Mg2Zn2SnHg3Te8 (C2)

This crystal was built from MgCdHg2Te4 (I-42m) by replacing Cd by Zn, then replacing 25% of the Hg by Sn in an ordered pattern.

VASP relaxed the cell in PBEsol, with PBE PAW potentials (Mg, Zn, Sn_d, Te, Hg), a 450 eV cutoff, Gaussian smearing of 0.1 eV. A copy was also relaxed with the machine-learned potential PET-OMAD-S.

Computing times, on virtual CPUs of a shared AMD EPYC server
Method | k-points | One run
PBEsol (VASP) | 4×4×4 | 2.9 min on 8 CPUs
HSE06 (VASP) | 4×4×4 | 33 min on 16 CPUs
PET-OMAD-S | n/a | under 1 s on 1 CPU
One run is the wall time to compute the 16-atom cell from scratch, at fixed geometry with those k-points, plus any analysis of its bands, orbitals and charges, which differs between methods. HSE06 (VASP) takes its exact exchange from every second k-point along each axis.

The density of states is a broadened average over interpolated bands, and can be 20% or more from the value at the Fermi level itself.

The crystal is monoclinic (C2). Its primitive cell in extended XYZ format, in Å:
16
Lattice="3.2272 -3.2292 -6.4496 -3.2272 3.2292 -6.4496 6.4676 6.4717 0" pbc="T T T"
Mg -3.184 3.248 -6.452
Mg 3.191 3.217 -6.452
Zn 0.031 0.048 -6.452
Zn -0.024 6.417 -6.452
Te 1.654 -1.449 -5.025
Te 1.544 4.919 -4.913
Te 5.01 4.835 -7.845
Te 1.693 1.673 -1.559
Te -1.537 1.546 -4.913
Te 4.807 1.456 -5.025
Te 4.692 4.872 -1.395
Te 1.541 1.562 -8.009
Sn 6.464 3.239 -3.232
Hg 3.231 0.003 -9.67
Hg 3.237 6.468 -3.245
Hg 0.003 3.233 -9.657

Formation energy (eV/atom): PBEsol gives −0.320, PET-OMAD-S gives −0.325
Volume per atom (Å³): PBEsol gives 33.68, PET-OMAD-S gives 33.65
Density of states within 0.4 eV of E_F (states/eV per atom): PBEsol gives 0.11

It has no band gap in PBEsol, and the states at the Fermi level are mainly Te p and Sn s.

At 0 K, PET-OMAD-S finds almost no stiffness against one strain. Its PBEsol energy of mixing from MgZnHg2Te4 and MgZnSn2Te4 in the I-42m structure is +9 meV/atom.